Relaxed structures: CoGeN2

In CoGeN2, every Co atom was replaced by Mn, Fe or Zn. Each began in the structure of CoGeN2, and the atoms and the lattice relaxed within its symmetry.

CoGeN2 (P63/mmc), relaxed in PBEsol (our DFT code):
{"group": "P6_3/mmc", "cell": {"a": 2.846, "c": 11.459}, "sites": [["Co", "2a", 0, 0, 0], ["Ge", "2c", "1/3", "2/3", 0.25], ["N", "4f", "1/3", "2/3", 0.0835]]}

CoGeN2 (P63/mmc), relaxed in N12 (VASP):
{"group": "P6_3/mmc", "cell": {"a": 2.846, "c": 11.33}, "sites": [["Co", "2a", 0, 0, 0], ["Ge", "2c", "1/3", "2/3", 0.25], ["N", "4f", "1/3", "2/3", 0.0849]]}

MnGeN2 (P63/mmc), spin-polarized, relaxed in LDA (VASP):
{"group": "P6_3/mmc", "cell": {"a": 2.792, "c": 11.935}, "sites": [["Ge", "2c", "1/3", "2/3", 0.25], ["Mn", "2a", 0, 0, 0], ["N", "4f", "1/3", "2/3", 0.0876]]}

FeGeN2 (P63/mmc), spin-polarized, relaxed in LDA (VASP):
{"group": "P6_3/mmc", "cell": {"a": 2.787, "c": 11.753}, "sites": [["Fe", "2a", 0, 0, 0], ["Ge", "2c", "1/3", "2/3", 0.25], ["N", "4f", "1/3", "2/3", 0.0866]]}

FeGeN2 (P63/mmc), spin-polarized, relaxed in r2SCAN (our DFT code):
{"group": "P6_3/mmc", "cell": {"a": 2.831, "c": 11.747}, "sites": [["Fe", "2a", 0, 0, 0], ["Ge", "2c", "1/3", "2/3", 0.25], ["N", "4f", "1/3", "2/3", 0.0871]]}

FeGeN2 (P63/mmc), spin-polarized, relaxed in HSE06 (our DFT code):
{"group": "P6_3/mmc", "cell": {"a": 2.871, "c": 11.512}, "sites": [["Fe", "2a", 0, 0, 0], ["Ge", "2c", "1/3", "2/3", 0.25], ["N", "4f", "1/3", "2/3", 0.0865]]}

ZnGeN2 (P63/mmc), unstable to distortion according to a learned potential, relaxed in LDA (VASP):
{"group": "P6_3/mmc", "cell": {"a": 3.255, "c": 10.931}, "sites": [["Ge", "2c", "1/3", "2/3", 0.25], ["N", "4f", "1/3", "2/3", 0.0912], ["Zn", "2a", 0, 0, 0]]}

ZnGeN2 (P63/mmc), unstable to distortion according to a learned potential, relaxed in r2SCAN (our DFT code):
{"group": "P6_3/mmc", "cell": {"a": 3.374, "c": 10.887}, "sites": [["Ge", "2c", "1/3", "2/3", 0.25], ["N", "4f", "1/3", "2/3", 0.0944], ["Zn", "2a", 0, 0, 0]]}

ZnGeN2 (P63/mmc), unstable to distortion according to a learned potential, relaxed in HSE06 (our DFT code):
{"group": "P6_3/mmc", "cell": {"a": 3.404, "c": 10.892}, "sites": [["Ge", "2c", "1/3", "2/3", 0.25], ["N", "4f", "1/3", "2/3", 0.0954], ["Zn", "2a", 0, 0, 0]]}

MnGeN2 (P63/mmc), held on the lattice of CoGeN2, spin-polarized, relaxed in PBEsol (our DFT code):
{"group": "P6_3/mmc", "cell": {"a": 2.846, "c": 11.459}, "sites": [["Ge", "2c", "1/3", "2/3", 0.25], ["Mn", "2a", 0, 0, 0], ["N", "4f", "1/3", "2/3", 0.0873]]}

MnGeN2 (P63/mmc), held on the lattice of CoGeN2, spin-polarized, relaxed in LDA (VASP):
{"group": "P6_3/mmc", "cell": {"a": 2.821, "c": 11.469}, "sites": [["Ge", "2c", "1/3", "2/3", 0.25], ["Mn", "2a", 0, 0, 0], ["N", "4f", "1/3", "2/3", 0.0871]]}

MnGeN2 (P63/mmc), held on the lattice of CoGeN2, spin-polarized, relaxed in r2SCAN (our DFT code):
{"group": "P6_3/mmc", "cell": {"a": 2.863, "c": 11.396}, "sites": [["Ge", "2c", "1/3", "2/3", 0.25], ["Mn", "2a", 0, 0, 0], ["N", "4f", "1/3", "2/3", 0.0881]]}

MnGeN2 (P63/mmc), held on the lattice of CoGeN2, spin-polarized, relaxed in HSE06 (our DFT code) (doubtful):
{"group": "P6_3/mmc", "cell": {"a": 2.886, "c": 11.183}, "sites": [["Ge", "2c", "1/3", "2/3", 0.25], ["Mn", "2a", 0, 0, 0], ["N", "4f", "1/3", "2/3", 0.0872]]}
